Relaxed structures: Ag2SO4

In Ag2SO4, a fraction x of the S atoms was replaced by Se. Every composition used one cell of 14 atoms with 2 of these sites, and the atoms and the lattice relaxed.

Ag4SeSO8 (F222), relaxed in PBEsol (VASP):
{"group": "F222", "cell": {"a": 5.59, "b": 11.288, "c": 12.415}, "sites": [["Ag", "8f", 0, 0.2023, 0.5], ["Ag", "8i", 0.25, 0.0452, 0.75], ["O", "16k", 0.0805, 0.161, 0.3271], ["O", "16k", 0.1507, 0.078, 0.93], ["S", "4a", 0, 0, 0], ["Se", "4c", 0.25, 0.25, 0.25]]}
